Relaxed structures: KBiSSe

In KBiSSe, a fraction x of the Bi atoms was replaced by Sb. Every composition used one cell of 16 atoms with 4 of these sites, and the atoms and the lattice relaxed.

KBiSSe (Cm), relaxed in PBEsol (GPAW):
{"group": "Cm", "cell": {"a": 14.428, "b": 8.328, "c": 8.907, "beta": 122.69}, "sites": [["Bi", "2a", 0.0007, 0.5, 0.496], ["Bi", "2a", 0.4998, 0.5, 0.4951], ["Bi", "4b", 0.2465, 0.2496, 0.4942], ["K", "2a", 0.0004, 0, 0.0093], ["K", "2a", 0.4994, 0, 0.0089], ["K", "4b", 0.2542, 0.2494, 0.0029], ["S", "2a", 0.2337, 0.5, 0.7027], ["S", "2a", 0.2626, 0, 0.2901], ["S", "4b", 0.013, 0.2495, 0.2882], ["Se", "2a", 0.2393, 0, 0.7182], ["Se", "2a", 0.2586, 0.5, 0.2752], ["Se", "4b", 0.4891, 0.2503, 0.7169]]}
